Relaxed structures from a DFT study of interstitial Ru in Al2O3 (R-3c)

They can include metastable forms and reference structures, such as a clean host or a free molecule. Learned potentials proposed many of the starting structures, and made any amorphous part.

A periodic cell (Al32O48Ru, charge +6), relaxed in r2SCAN:
81
Lattice="-4.7595 -8.2436 0 -9.5189 0 0 -4.7595 -2.7479 -8.6638" pbc="T T T"
Al -9.513 -8.276 -8.438
Al -11.923 -4.117 -8.435
Al -7.118 -4.103 -8.439
Al -14.279 -8.244 -8.209
O -8.728 -6.77 -7.669
O -11.003 -5.546 -7.66
O -8.812 -4.186 -7.664
O -8.589 -9.613 -7.574
O -11.138 -8.336 -7.553
O -6.25 -5.478 -7.553
O -13.543 -4.244 -7.574
O -11.165 -2.678 -7.552
O -6.42 -2.636 -7.576
O -13.317 -9.598 -7.543
O -15.929 -8.403 -7.538
O -13.586 -6.734 -7.541
Al -11.956 -6.885 -6.81
Al -7.097 -6.917 -6.807
Al -9.497 -2.694 -6.812
Al -4.759 -2.75 -6.777
Al -9.508 -5.506 -6.696
Al -16.671 -9.622 -6.267
Al -11.89 -9.63 -6.269
Al -14.267 -5.484 -6.262
O -15.008 -9.762 -5.422
O -10.281 -9.781 -5.414
O -12.602 -8.126 -5.417
O -7.878 -8.063 -5.381
O -15.223 -6.853 -5.421
O -10.285 -6.865 -5.441
O -12.555 -5.639 -5.386
O -7.949 -5.489 -5.446
O -10.316 -4.157 -5.438
O -5.426 -4.016 -5.409
O -8.122 -2.797 -5.389
O -12.846 -2.694 -5.409
Al -9.505 -8.418 -4.6
Al -14.28 -8.244 -4.589
Al -12.057 -4.051 -4.596
Al -6.998 -4.024 -4.599
Ru -9.518 -5.497 -4.331
Al -12.039 -6.97 -4.064
Al -6.981 -6.944 -4.067
Al -4.757 -2.751 -4.074
Al -9.532 -2.576 -4.063
O -6.192 -8.3 -3.255
O -10.915 -8.198 -3.275
O -13.612 -6.979 -3.255
O -6.482 -5.355 -3.277
O -11.159 -2.932 -3.281
O -8.722 -6.837 -3.225
O -11.089 -5.506 -3.218
O -8.752 -4.129 -3.223
O -3.815 -4.142 -3.242
O -6.434 -2.869 -3.246
O -8.756 -1.214 -3.249
O -4.029 -1.233 -3.24
Al -4.771 -5.511 -2.4
Al -7.147 -1.365 -2.394
Al -2.366 -1.373 -2.396
Al -9.529 -5.489 -1.967
Al -9.54 -8.299 -1.851
Al -14.278 -8.245 -1.886
Al -11.94 -4.078 -1.857
Al -7.082 -4.109 -1.853
O -12.617 -8.359 -1.088
O -7.873 -8.317 -1.111
O -5.495 -6.751 -1.089
O -12.787 -5.517 -1.11
O -5.452 -4.26 -1.122
O -7.899 -2.658 -1.11
O -3.108 -2.592 -1.125
O -10.448 -1.382 -1.089
O -5.72 -1.396 -1.12
O -10.226 -6.808 -0.999
O -8.034 -5.449 -1.002
O -10.309 -4.225 -0.994
Al -4.758 -2.751 -0.455
Al -11.92 -6.891 -0.225
Al -7.115 -6.878 -0.227
Al -9.525 -2.719 -0.226

A periodic cell (Al32O48Ru, charge +6, atomic moments summing to 3.7 μB), relaxed in r2SCAN:
81
Lattice="-4.7595 -8.2436 0 -9.5189 0 0 -4.7595 -2.7479 -8.6638" pbc="T T T"
Al -9.501 -8.276 -8.444
Al -11.913 -4.118 -8.438
Al -7.125 -4.103 -8.449
Al -14.277 -8.242 -8.196
O -8.728 -6.766 -7.682
O -11.007 -5.551 -7.678
O -8.812 -4.176 -7.677
O -8.586 -9.61 -7.574
O -11.131 -8.333 -7.559
O -13.542 -4.237 -7.584
O -6.413 -2.634 -7.568
O -13.314 -9.6 -7.534
O -15.93 -8.394 -7.531
O -13.577 -6.73 -7.527
O -6.248 -5.471 -7.547
O -11.171 -2.674 -7.549
Al -11.942 -6.875 -6.781
Al -7.11 -6.909 -6.788
Al -9.503 -2.7 -6.795
Al -4.751 -2.744 -6.764
Al -9.512 -5.496 -6.73
Al -16.668 -9.616 -6.248
Al -11.906 -9.641 -6.243
Al -14.27 -5.49 -6.245
O -10.298 -6.854 -5.452
O -7.955 -5.495 -5.454
O -10.306 -4.148 -5.451
O -15.006 -9.76 -5.415
O -10.282 -9.775 -5.419
O -12.602 -8.124 -5.412
O -7.877 -8.072 -5.384
O -15.226 -6.854 -5.414
O -12.571 -5.633 -5.383
O -5.433 -4.014 -5.41
O -8.115 -2.79 -5.383
O -12.849 -2.699 -5.412
Al -9.505 -8.405 -4.603
Al -14.283 -8.245 -4.591
Al -12.042 -4.053 -4.605
Al -7.012 -4.031 -4.607
Ru -9.519 -5.498 -4.327
Al -12.026 -6.964 -4.055
Al -6.995 -6.942 -4.057
Al -4.754 -2.75 -4.072
Al -9.532 -2.589 -4.059
O -6.188 -8.296 -3.251
O -10.922 -8.205 -3.28
O -13.605 -6.981 -3.253
O -6.466 -5.362 -3.28
O -11.16 -2.922 -3.28
O -6.435 -2.871 -3.251
O -8.73 -6.848 -3.212
O -11.084 -5.5 -3.209
O -8.739 -4.139 -3.211
O -3.812 -4.141 -3.249
O -8.755 -1.219 -3.244
O -4.031 -1.236 -3.248
Al -4.767 -5.505 -2.418
Al -7.131 -1.354 -2.42
Al -2.369 -1.379 -2.415
Al -14.286 -8.251 -1.899
Al -9.534 -8.294 -1.869
Al -9.526 -5.499 -1.937
Al -11.927 -4.085 -1.875
Al -7.096 -4.12 -1.883
O -12.624 -8.361 -1.095
O -7.867 -8.321 -1.114
O -5.495 -6.758 -1.08
O -12.79 -5.523 -1.116
O -5.461 -4.264 -1.136
O -7.906 -2.662 -1.104
O -3.107 -2.601 -1.132
O -10.451 -1.385 -1.089
O -5.723 -1.394 -1.129
O -10.225 -6.817 -0.987
O -8.031 -5.443 -0.986
O -10.308 -4.23 -0.981
Al -4.76 -2.752 -0.467
Al -11.912 -6.891 -0.214
Al -7.125 -6.876 -0.226
Al -9.536 -2.719 -0.219

A periodic cell (Al32O48Ru, charge +5, atomic moments summing to 2.8 μB), relaxed in r2SCAN:
81
Lattice="-4.7595 -8.2436 0 -9.5189 0 0 -4.7595 -2.7479 -8.6638" pbc="T T T"
Al -9.524 -8.274 -8.439
Al -11.937 -4.114 -8.438
Al -7.129 -4.102 -8.439
Al -14.291 -8.244 -8.192
O -8.744 -6.764 -7.673
O -11.023 -5.546 -7.671
O -8.825 -4.179 -7.672
O -8.604 -9.611 -7.571
O -13.556 -4.243 -7.572
O -6.431 -2.634 -7.572
O -13.331 -9.601 -7.534
O -15.946 -8.396 -7.533
O -11.149 -8.335 -7.546
O -13.596 -6.735 -7.534
O -6.262 -5.477 -7.546
O -11.181 -2.675 -7.545
Al -11.963 -6.881 -6.793
Al -7.117 -6.909 -6.792
Al -9.513 -2.699 -6.793
Al -4.771 -2.749 -6.77
Al -9.529 -5.495 -6.726
Al -16.685 -9.617 -6.255
Al -11.904 -9.631 -6.256
Al -14.283 -5.484 -6.256
O -15.022 -9.76 -5.414
O -10.288 -9.777 -5.411
O -12.616 -8.123 -5.413
O -7.888 -8.071 -5.381
O -15.234 -6.854 -5.414
O -10.311 -6.854 -5.446
O -12.581 -5.634 -5.38
O -7.965 -5.493 -5.449
O -10.32 -4.144 -5.445
O -5.443 -4.014 -5.408
O -8.124 -2.787 -5.382
O -12.858 -2.7 -5.41
Al -9.517 -8.406 -4.599
Al -14.291 -8.247 -4.583
Al -12.059 -4.055 -4.599
Al -7.018 -4.027 -4.601
Ru -9.531 -5.497 -4.33
Al -12.043 -6.967 -4.057
Al -7.002 -6.94 -4.059
Al -4.771 -2.748 -4.076
Al -9.545 -2.589 -4.059
O -10.938 -8.208 -3.276
O -13.619 -6.98 -3.251
O -6.482 -5.361 -3.278
O -11.173 -2.924 -3.277
O -6.203 -8.295 -3.248
O -8.742 -6.85 -3.213
O -11.097 -5.502 -3.209
O -8.751 -4.141 -3.212
O -3.828 -4.14 -3.245
O -6.446 -2.872 -3.245
O -8.774 -1.218 -3.248
O -4.039 -1.235 -3.244
Al -4.779 -5.511 -2.403
Al -7.158 -1.364 -2.402
Al -2.377 -1.377 -2.402
Al -9.549 -8.296 -1.864
Al -14.291 -8.245 -1.888
Al -9.533 -5.5 -1.931
Al -11.945 -4.086 -1.866
Al -7.099 -4.113 -1.865
O -12.63 -8.36 -1.086
O -7.88 -8.32 -1.113
O -5.506 -6.752 -1.086
O -12.8 -5.518 -1.112
O -5.466 -4.261 -1.125
O -7.914 -2.66 -1.112
O -3.116 -2.599 -1.125
O -10.458 -1.384 -1.087
O -5.731 -1.394 -1.124
O -10.238 -6.817 -0.986
O -8.038 -5.449 -0.988
O -10.318 -4.23 -0.985
Al -4.771 -2.751 -0.466
Al -11.934 -6.892 -0.219
Al -7.125 -6.88 -0.219
Al -9.538 -2.72 -0.219

A periodic cell (Al32O48Ru, charge +5, net moment 3 μB), relaxed in HSE06:
81
Lattice="-4.7595 -8.2436 0 -9.5189 0 0 -4.7595 -2.7479 -8.6638" pbc="T T T"
Al -9.524 -8.274 -8.438
Al -11.938 -4.115 -8.437
Al -7.13 -4.103 -8.437
Al -14.29 -8.244 -8.18
O -8.743 -6.762 -7.678
O -11.023 -5.547 -7.676
O -8.828 -4.179 -7.676
O -8.601 -9.612 -7.572
O -13.559 -4.244 -7.572
O -6.433 -2.633 -7.572
O -13.33 -9.601 -7.53
O -15.946 -8.397 -7.529
O -11.148 -8.336 -7.542
O -13.596 -6.733 -7.529
O -6.262 -5.478 -7.543
O -11.182 -2.674 -7.543
Al -11.961 -6.878 -6.792
Al -7.12 -6.911 -6.792
Al -9.511 -2.7 -6.793
Al -4.771 -2.749 -6.771
Al -9.531 -5.496 -6.733
Al -16.685 -9.619 -6.253
Al -11.902 -9.631 -6.254
Al -14.284 -5.483 -6.253
O -15.021 -9.761 -5.413
O -10.285 -9.777 -5.409
O -12.613 -8.122 -5.412
O -7.885 -8.073 -5.379
O -15.238 -6.854 -5.412
O -10.298 -6.843 -5.436
O -12.584 -5.636 -5.38
O -7.983 -5.49 -5.438
O -10.313 -4.161 -5.436
O -5.448 -4.012 -5.408
O -8.124 -2.784 -5.381
O -12.86 -2.704 -5.408
Al -9.513 -8.404 -4.598
Al -14.29 -8.245 -4.585
Al -12.058 -4.06 -4.599
Al -7.023 -4.028 -4.598
Ru -9.531 -5.497 -4.33
Al -12.039 -6.967 -4.06
Al -7.004 -6.935 -4.059
Al -4.772 -2.749 -4.073
Al -9.549 -2.59 -4.06
O -10.938 -8.211 -3.277
O -13.614 -6.982 -3.25
O -6.479 -5.358 -3.278
O -11.177 -2.922 -3.278
O -6.202 -8.291 -3.25
O -8.749 -6.833 -3.222
O -11.079 -5.504 -3.22
O -8.764 -4.152 -3.222
O -3.824 -4.141 -3.246
O -6.449 -2.873 -3.246
O -8.777 -1.218 -3.25
O -4.041 -1.233 -3.245
Al -4.778 -5.511 -2.405
Al -7.16 -1.364 -2.405
Al -2.377 -1.375 -2.405
Al -9.551 -8.295 -1.865
Al -14.291 -8.245 -1.887
Al -9.531 -5.499 -1.924
Al -11.942 -4.084 -1.866
Al -7.1 -4.116 -1.866
O -12.629 -8.362 -1.086
O -7.88 -8.321 -1.115
O -5.503 -6.751 -1.086
O -12.8 -5.517 -1.116
O -5.466 -4.262 -1.129
O -7.914 -2.659 -1.116
O -3.116 -2.598 -1.129
O -10.461 -1.383 -1.086
O -5.732 -1.393 -1.128
O -10.234 -6.816 -0.982
O -8.039 -5.448 -0.982
O -10.319 -4.232 -0.98
Al -4.772 -2.751 -0.478
Al -11.932 -6.892 -0.221
Al -7.124 -6.88 -0.221
Al -9.538 -2.721 -0.22

A periodic cell (Al32O48Ru, charge +4, net moment 2 μB), relaxed in HSE06:
81
Lattice="-4.7595 -8.2436 0 -9.5189 0 0 -4.7595 -2.7479 -8.6638" pbc="T T T"
Al -9.526 -8.269 -8.435
Al -11.933 -4.115 -8.435
Al -7.133 -4.107 -8.435
Al -14.29 -8.244 -8.218
O -8.755 -6.759 -7.662
O -11.014 -5.539 -7.661
O -8.826 -4.191 -7.66
O -8.603 -9.614 -7.575
O -11.157 -8.341 -7.55
O -6.254 -5.483 -7.551
O -13.559 -4.241 -7.574
O -11.182 -2.665 -7.551
O -6.43 -2.634 -7.574
O -13.338 -9.606 -7.54
O -15.945 -8.389 -7.539
O -13.588 -6.738 -7.539
Al -11.953 -6.877 -6.781
Al -7.125 -6.905 -6.781
Al -9.515 -2.709 -6.781
Al -4.771 -2.749 -6.764
Al -9.532 -5.497 -6.674
Al -16.684 -9.618 -6.254
Al -11.904 -9.63 -6.254
Al -14.284 -5.485 -6.254
O -15.021 -9.751 -5.414
O -10.279 -9.769 -5.409
O -12.622 -8.127 -5.413
O -7.882 -8.089 -5.394
O -15.229 -6.86 -5.413
O -10.347 -6.874 -5.428
O -12.599 -5.632 -5.393
O -7.93 -5.518 -5.428
O -10.316 -4.103 -5.428
O -5.459 -4.012 -5.408
O -8.112 -2.773 -5.394
O -12.855 -2.713 -5.409
Al -9.512 -8.383 -4.587
Al -14.29 -8.245 -4.581
Al -12.04 -4.071 -4.587
Al -7.042 -4.038 -4.586
Ru -9.53 -5.497 -4.328
Al -12.02 -6.957 -4.071
Al -7.022 -6.923 -4.071
Al -4.771 -2.749 -4.077
Al -9.55 -2.612 -4.071
O -10.95 -8.221 -3.264
O -6.463 -5.363 -3.264
O -11.18 -2.906 -3.264
O -6.207 -8.282 -3.249
O -13.603 -6.983 -3.249
O -8.746 -6.891 -3.23
O -11.131 -5.478 -3.229
O -8.714 -4.12 -3.231
O -3.833 -4.135 -3.245
O -6.439 -2.867 -3.245
O -8.782 -1.225 -3.249
O -4.041 -1.243 -3.244
Al -4.778 -5.509 -2.404
Al -7.158 -1.365 -2.404
Al -2.378 -1.376 -2.404
Al -9.531 -5.5 -1.985
Al -9.547 -8.286 -1.877
Al -14.291 -8.245 -1.894
Al -11.936 -4.09 -1.878
Al -7.11 -4.118 -1.877
O -12.632 -8.361 -1.084
O -7.88 -8.33 -1.107
O -5.503 -6.753 -1.084
O -12.808 -5.512 -1.107
O -5.474 -4.257 -1.119
O -7.906 -2.654 -1.108
O -3.117 -2.606 -1.119
O -10.459 -1.381 -1.083
O -5.724 -1.389 -1.119
O -10.237 -6.804 -0.998
O -8.048 -5.456 -0.997
O -10.307 -4.236 -0.997
Al -4.772 -2.751 -0.441
Al -11.929 -6.888 -0.223
Al -7.129 -6.879 -0.223
Al -9.536 -2.726 -0.223

A periodic cell (Al32O48Ru, charge +3, net moment 1 μB), relaxed in HSE06:
81
Lattice="-4.7595 -8.2436 0 -9.5189 0 0 -4.7595 -2.7479 -8.6638" pbc="T T T"
Al -9.53 -8.265 -8.435
Al -11.927 -4.115 -8.434
Al -7.133 -4.112 -8.436
Al -14.29 -8.243 -8.234
O -8.76 -6.759 -7.656
O -11.005 -5.531 -7.651
O -8.82 -4.199 -7.653
O -8.607 -9.615 -7.575
O -11.165 -8.346 -7.558
O -6.242 -5.486 -7.561
O -13.557 -4.238 -7.576
O -11.184 -2.656 -7.558
O -6.429 -2.636 -7.575
O -13.347 -9.613 -7.542
O -15.947 -8.378 -7.541
O -13.577 -6.741 -7.544
Al -11.94 -6.876 -6.762
Al -7.13 -6.891 -6.759
Al -4.771 -2.75 -6.757
Al -9.523 -2.722 -6.763
Al -9.521 -5.498 -6.639
Al -16.683 -9.618 -6.25
Al -11.907 -9.629 -6.251
Al -14.283 -5.487 -6.252
O -10.276 -9.761 -5.41
O -15.02 -9.745 -5.411
O -12.63 -8.133 -5.41
O -7.883 -8.104 -5.4
O -15.214 -6.868 -5.412
O -10.394 -6.893 -5.437
O -12.613 -5.626 -5.399
O -7.867 -5.546 -5.443
O -10.323 -4.061 -5.435
O -5.466 -4.009 -5.411
O -8.106 -2.77 -5.4
O -12.852 -2.72 -5.409
Al -9.516 -8.356 -4.584
Al -14.289 -8.246 -4.576
Al -12.018 -4.082 -4.577
Al -7.063 -4.056 -4.587
Ru -9.53 -5.497 -4.329
Al -11.999 -6.938 -4.071
Al -7.044 -6.912 -4.081
Al -4.773 -2.748 -4.082
Al -9.546 -2.638 -4.074
O -10.956 -8.225 -3.258
O -6.449 -5.369 -3.258
O -11.179 -2.891 -3.258
O -6.21 -8.274 -3.249
O -13.596 -6.985 -3.246
O -8.74 -6.933 -3.223
O -11.195 -5.449 -3.215
O -8.668 -4.101 -3.221
O -3.848 -4.126 -3.246
O -6.432 -2.862 -3.248
O -8.786 -1.233 -3.248
O -4.042 -1.249 -3.247
Al -4.779 -5.507 -2.406
Al -7.155 -1.366 -2.407
Al -2.379 -1.377 -2.408
Al -9.541 -5.497 -2.019
Al -9.539 -8.273 -1.895
Al -14.291 -8.245 -1.901
Al -11.931 -4.104 -1.899
Al -7.122 -4.119 -1.896
O -12.633 -8.359 -1.083
O -7.878 -8.339 -1.1
O -5.505 -6.756 -1.082
O -12.82 -5.508 -1.098
O -5.485 -4.254 -1.115
O -7.897 -2.649 -1.1
O -3.115 -2.616 -1.117
O -10.455 -1.38 -1.083
O -5.715 -1.382 -1.116
O -10.242 -6.796 -1.005
O -8.057 -5.464 -1.007
O -10.302 -4.236 -1.002
Al -4.772 -2.752 -0.425
Al -11.93 -6.883 -0.222
Al -7.135 -6.88 -0.224
Al -9.532 -2.729 -0.223

A periodic cell (Al32O48Ru, charge +2), relaxed in HSE06:
81
Lattice="-4.7595 -8.2436 0 -9.5189 0 0 -4.7595 -2.7479 -8.6638" pbc="T T T"
Al -9.533 -8.262 -8.434
Al -11.924 -4.113 -8.433
Al -7.135 -4.116 -8.434
Al -14.29 -8.243 -8.257
O -8.609 -9.614 -7.576
O -11.173 -8.355 -7.569
O -8.772 -6.757 -7.643
O -11.003 -5.524 -7.642
O -6.234 -5.491 -7.57
O -13.557 -4.236 -7.575
O -8.818 -4.207 -7.642
O -11.186 -2.644 -7.568
O -6.426 -2.639 -7.576
O -13.353 -9.618 -7.549
O -15.949 -8.368 -7.548
O -13.568 -6.745 -7.548
Al -11.927 -6.881 -6.745
Al -7.134 -6.881 -6.746
Al -9.531 -2.728 -6.747
Al -4.772 -2.749 -6.748
Al -9.531 -5.495 -6.597
Al -16.68 -9.615 -6.249
Al -11.908 -9.629 -6.249
Al -14.283 -5.49 -6.249
O -10.271 -9.757 -5.411
O -15.022 -9.726 -5.411
O -12.643 -8.14 -5.411
O -7.882 -8.111 -5.406
O -15.207 -6.871 -5.41
O -10.438 -6.939 -5.447
O -12.618 -5.621 -5.405
O -7.829 -5.563 -5.449
O -10.326 -3.992 -5.449
O -5.473 -4.01 -5.411
O -8.093 -2.761 -5.407
O -12.849 -2.726 -5.411
Al -9.519 -8.33 -4.578
Al -14.29 -8.245 -4.571
Al -11.99 -4.091 -4.579
Al -7.085 -4.069 -4.578
Ru -9.532 -5.497 -4.331
Al -11.976 -6.924 -4.08
Al -7.072 -6.901 -4.08
Al -9.543 -2.665 -4.08
Al -4.772 -2.749 -4.087
O -10.969 -8.234 -3.251
O -6.443 -5.373 -3.252
O -11.18 -2.884 -3.251
O -6.213 -8.268 -3.247
O -13.588 -6.984 -3.247
O -8.737 -7 -3.208
O -11.228 -5.433 -3.207
O -8.623 -4.056 -3.213
O -3.853 -4.124 -3.249
O -6.418 -2.855 -3.248
O -4.04 -1.268 -3.247
O -8.791 -1.237 -3.247
Al -4.778 -5.505 -2.409
Al -7.154 -1.367 -2.409
Al -2.381 -1.378 -2.409
Al -9.534 -5.504 -2.062
Al -9.532 -8.268 -1.912
Al -14.29 -8.245 -1.91
Al -11.927 -4.114 -1.912
Al -7.136 -4.115 -1.913
O -12.636 -8.356 -1.082
O -7.876 -8.351 -1.09
O -5.505 -6.759 -1.082
O -12.828 -5.504 -1.089
O -5.494 -4.25 -1.11
O -7.889 -2.64 -1.09
O -3.113 -2.627 -1.11
O -10.453 -1.381 -1.082
O -5.709 -1.377 -1.109
O -10.245 -6.79 -1.015
O -8.06 -5.471 -1.017
O -10.289 -4.239 -1.016
Al -4.772 -2.752 -0.403
Al -11.927 -6.879 -0.224
Al -7.138 -6.882 -0.225
Al -9.529 -2.733 -0.224

A periodic cell (Al32O48Ru, charge +1, net moment 1 μB), relaxed in HSE06:
81
Lattice="-4.7595 -8.2436 0 -9.5189 0 0 -4.7595 -2.7479 -8.6638" pbc="T T T"
Al -9.54 -8.264 -8.428
Al -11.913 -4.115 -8.427
Al -7.13 -4.117 -8.436
Al -14.279 -8.24 -8.28
O -13.355 -9.62 -7.554
O -8.612 -9.619 -7.568
O -15.939 -8.37 -7.558
O -11.181 -8.36 -7.577
O -8.767 -6.76 -7.645
O -13.544 -6.747 -7.554
O -10.978 -5.515 -7.622
O -6.194 -5.494 -7.611
O -13.543 -4.232 -7.574
O -8.81 -4.202 -7.639
O -11.187 -2.637 -7.574
O -6.421 -2.641 -7.577
Al -7.103 -6.873 -6.764
Al -11.907 -6.879 -6.726
Al -4.766 -2.753 -6.738
Al -9.536 -2.73 -6.737
Al -9.474 -5.498 -6.56
Al -16.677 -9.619 -6.243
Al -11.907 -9.625 -6.247
Al -14.271 -5.493 -6.249
O -7.68 -5.569 -5.563
O -10.463 -6.968 -5.457
O -10.267 -9.752 -5.411
O -15.019 -9.718 -5.412
O -12.641 -8.145 -5.403
O -7.876 -8.115 -5.419
O -15.166 -6.892 -5.422
O -12.617 -5.617 -5.397
O -5.463 -4.005 -5.418
O -10.338 -3.945 -5.446
O -8.088 -2.759 -5.416
O -12.842 -2.73 -5.401
Al -9.515 -8.309 -4.575
Al -14.282 -8.249 -4.568
Al -7.098 -4.095 -4.602
Al -11.976 -4.103 -4.544
Ru -9.531 -5.497 -4.331
Al -11.964 -6.9 -4.056
Al -7.086 -6.891 -4.114
Al -9.547 -2.686 -4.083
Al -4.78 -2.745 -4.09
O -6.22 -8.264 -3.257
O -6.445 -5.378 -3.26
O -6.421 -2.849 -3.255
O -10.974 -8.236 -3.242
O -13.599 -6.99 -3.24
O -8.725 -7.048 -3.212
O -3.895 -4.102 -3.236
O -8.599 -4.027 -3.202
O -11.186 -2.88 -3.239
O -4.043 -1.277 -3.246
O -8.795 -1.243 -3.247
O -11.381 -5.427 -3.093
Al -4.791 -5.502 -2.409
Al -7.155 -1.369 -2.411
Al -2.385 -1.376 -2.416
Al -9.589 -5.498 -2.098
Al -9.526 -8.265 -1.921
Al -14.296 -8.242 -1.92
Al -11.958 -4.122 -1.894
Al -7.155 -4.116 -1.932
O -12.641 -8.354 -1.081
O -7.876 -8.358 -1.084
O -5.519 -6.762 -1.084
O -5.518 -4.248 -1.104
O -7.881 -2.635 -1.081
O -3.123 -2.625 -1.1
O -10.45 -1.376 -1.09
O -5.707 -1.374 -1.104
O -10.252 -6.794 -1.018
O -12.868 -5.501 -1.047
O -8.084 -5.48 -1.037
O -10.295 -4.234 -1.013
Al -4.783 -2.755 -0.379
Al -11.932 -6.878 -0.221
Al -7.149 -6.88 -0.231
Al -9.522 -2.731 -0.23

A periodic cell (Al32O48Ru, net moment 2 μB), relaxed in HSE06:
81
Lattice="-4.7595 -8.2436 0 -9.5189 0 0 -4.7595 -2.7479 -8.6638" pbc="T T T"
Al -9.53 -8.26 -8.431
Al -11.908 -4.108 -8.429
Al -7.124 -4.127 -8.429
Al -14.278 -8.246 -8.306
O -13.354 -9.629 -7.564
O -8.608 -9.613 -7.574
O -15.937 -8.357 -7.565
O -11.183 -8.379 -7.602
O -13.545 -6.754 -7.567
O -8.775 -6.756 -7.631
O -10.991 -5.525 -7.636
O -6.184 -5.499 -7.614
O -13.541 -4.226 -7.571
O -8.806 -4.22 -7.632
O -11.186 -2.61 -7.61
O -6.412 -2.649 -7.571
Al -7.11 -6.866 -6.751
Al -11.913 -6.902 -6.74
Al -9.542 -2.729 -6.743
Al -4.758 -2.749 -6.731
Al -9.538 -5.497 -6.526
Al -16.666 -9.614 -6.246
Al -11.899 -9.63 -6.244
Al -14.272 -5.494 -6.247
O -10.393 -3.873 -5.553
O -10.515 -7.042 -5.503
O -7.641 -5.573 -5.549
O -10.255 -9.752 -5.412
O -15.012 -9.697 -5.414
O -12.659 -8.162 -5.418
O -7.868 -8.118 -5.421
O -15.155 -6.893 -5.419
O -12.617 -5.62 -5.419
O -5.46 -4.005 -5.412
O -8.079 -2.758 -5.412
O -12.837 -2.729 -5.413
Al -9.508 -8.283 -4.566
Al -14.276 -8.246 -4.568
Al -11.937 -4.111 -4.577
Al -7.103 -4.099 -4.576
Ru -9.449 -5.455 -4.33
Al -11.925 -6.899 -4.093
Al -7.1 -6.885 -4.097
Al -9.522 -2.706 -4.082
Al -4.758 -2.75 -4.095
O -6.2 -8.263 -3.252
O -13.571 -6.983 -3.25
O -8.78 -1.233 -3.251
O -10.963 -8.24 -3.242
O -6.427 -5.373 -3.248
O -3.872 -4.111 -3.248
O -11.171 -2.876 -3.249
O -6.376 -2.835 -3.247
O -4.025 -1.31 -3.244
O -8.665 -7.152 -3.143
O -11.35 -5.417 -3.148
O -8.537 -3.906 -3.094
Al -4.769 -5.502 -2.419
Al -7.138 -1.368 -2.416
Al -2.371 -1.38 -2.418
Al -9.535 -5.5 -2.137
Al -9.5 -8.273 -1.918
Al -14.278 -8.244 -1.933
Al -11.931 -4.129 -1.924
Al -7.134 -4.095 -1.913
O -7.854 -8.385 -1.055
O -12.63 -8.346 -1.09
O -5.5 -6.767 -1.09
O -12.849 -5.499 -1.06
O -5.494 -4.245 -1.099
O -3.101 -2.642 -1.098
O -10.431 -1.381 -1.093
O -5.685 -1.37 -1.096
O -10.237 -6.782 -1.033
O -8.059 -5.483 -1.031
O -10.277 -4.244 -1.027
O -7.851 -2.609 -1.048
Al -4.759 -2.752 -0.357
Al -11.917 -6.872 -0.233
Al -7.134 -6.888 -0.232
Al -9.51 -2.737 -0.235

A periodic cell (Al32O48Ru, charge -1, net moment 1 μB), relaxed in HSE06:
81
Lattice="-4.7595 -8.2436 0 -9.5189 0 0 -4.7595 -2.7479 -8.6638" pbc="T T T"
Al -14.305 -8.243 -8.359
Al -9.555 -8.243 -8.401
Al -11.928 -4.111 -8.448
Al -7.188 -4.19 -8.287
O -9.009 -4.113 -7.786
O -6.085 -5.567 -7.695
O -13.373 -9.614 -7.564
O -8.627 -9.61 -7.569
O -11.193 -8.389 -7.572
O -13.521 -6.781 -7.57
O -8.834 -6.741 -7.625
O -11.053 -5.517 -7.622
O -13.533 -4.222 -7.584
O -11.226 -2.613 -7.578
O -15.959 -8.338 -7.538
O -6.439 -2.675 -7.531
Al -11.913 -6.905 -6.721
Al -7.17 -6.812 -6.706
Al -4.747 -2.752 -6.73
Al -9.577 -2.696 -6.738
Al -9.619 -5.393 -6.513
Al -14.251 -5.517 -6.299
Al -16.68 -9.599 -6.236
Al -11.908 -9.609 -6.244
O -7.649 -5.089 -6.194
O -10.346 -3.933 -5.474
O -10.258 -9.753 -5.399
O -15.032 -9.706 -5.402
O -12.671 -8.152 -5.415
O -7.889 -8.161 -5.417
O -10.543 -6.972 -5.439
O -15.185 -6.859 -5.393
O -12.635 -5.614 -5.403
O -5.383 -4.016 -5.422
O -12.823 -2.732 -5.395
O -8.104 -2.681 -5.398
Al -7.039 -4.062 -4.769
Al -14.263 -8.27 -4.562
Al -9.511 -8.255 -4.551
Al -11.921 -4.121 -4.56
Ru -8.645 -5.647 -4.529
Al -11.903 -6.89 -4.09
Al -9.53 -2.762 -4.07
Al -4.738 -2.747 -4.076
Al -6.925 -6.86 -3.943
O -6.427 -2.897 -3.3
O -11.009 -8.275 -3.25
O -6.183 -8.288 -3.207
O -13.542 -7.001 -3.227
O -11.229 -5.398 -3.202
O -3.83 -4.112 -3.22
O -11.188 -2.86 -3.228
O -8.796 -1.265 -3.246
O -4.035 -1.291 -3.217
O -6.269 -5.416 -3.08
O -8.855 -7.082 -3.047
O -8.727 -4.019 -3.016
Al -7.156 -1.41 -2.438
Al -9.596 -5.508 -2.265
Al -4.683 -5.508 -2.344
Al -2.385 -1.384 -2.343
Al -7.151 -4.171 -1.964
Al -14.274 -8.265 -1.895
Al -9.553 -8.266 -1.871
Al -11.904 -4.117 -1.914
O -12.638 -8.356 -1.071
O -7.866 -8.385 -1.057
O -12.829 -5.495 -1.054
O -5.505 -4.239 -1.06
O -3.112 -2.652 -1.059
O -7.862 -2.64 -1.085
O -10.435 -1.389 -1.086
O -5.741 -1.404 -1.143
O -10.294 -6.781 -1.006
O -5.476 -6.8 -1.019
O -8.083 -5.517 -1.041
O -10.296 -4.279 -1.025
Al -9.508 -2.76 -0.283
Al -4.795 -2.748 -0.345
Al -11.935 -6.869 -0.198
Al -7.157 -6.904 -0.229
